Computed properties of Ga4AlAs5 (I-4m2)

Ga4AlAs5 was derived from Ga4AlP5 (I-4m2; itself made from GaP by substitution) by replacing P by As.

Method
PBE: plane-wave DFT (VASP), gave the structure
MACE-MPA-0+D3(BJ): machine-learned potential, relaxed for itself
rSCAN: meta-GGA DFT (VASP), at the PBE geometry

Computing times, on virtual CPUs of a shared server
Method | k-points | One run
PBE (VASP) | 6×6×6 | 3.7 min on 1 CPU
rSCAN (VASP) | 6×6×6 | 7.2 min on 2 CPUs
MACE-MPA-0+D3(BJ) | n/a | under 1 s on 1 CPU
One run is the wall time to compute the 10-atom cell from scratch, at fixed geometry with those k-points, plus any analysis of its bands, orbitals and charges, which differs between methods.

Structure
The crystal is tetragonal (I-4m2). Its primitive cell in fractional coordinates:
a, b, c = 4.069, 4.069, 14.616 Å; α, β, γ = 98°, 82°, 90°
Al 0 0 0
As 0.9504 0.5496 0.0992
As 0.3501 0.1499 0.2998
As 0.75 0.75 0.5
As 0.1499 0.3501 0.7002
As 0.5496 0.9504 0.9008
Ga 0.5999 0.4001 0.8003
Ga 0.4001 0.5999 0.1997
Ga 0.8001 0.1999 0.3999
Ga 0.1999 0.8001 0.6001

Stability
At 0 K, local-orbital LDA in the program CP2K finds no imaginary vibration at the zone centre.

Properties
Property | PBE | MACE-MPA-0+D3(BJ) | rSCAN
Band gap (eV) | 0.44 | n/a | 0.86
Formation energy (eV/atom) | −0.373 | −0.342 | n/a
Volume per atom (Å³) | 23.73 | 22.84 | n/a
Bulk modulus (GPa) | n/a | 77 | n/a

In PBE the gap is direct; the valence edge is mainly As p; the conduction edge is mainly Ga s and As s. The tight-binding model GFN1-xTB disagrees on the bulk modulus, giving 54 GPa.

Experiment
The measured band gap is 1.701 eV at 293 K (Papatryfonos et al., 2021; on samples of about this composition whose sites are disordered), while PBE gives 0.44 eV.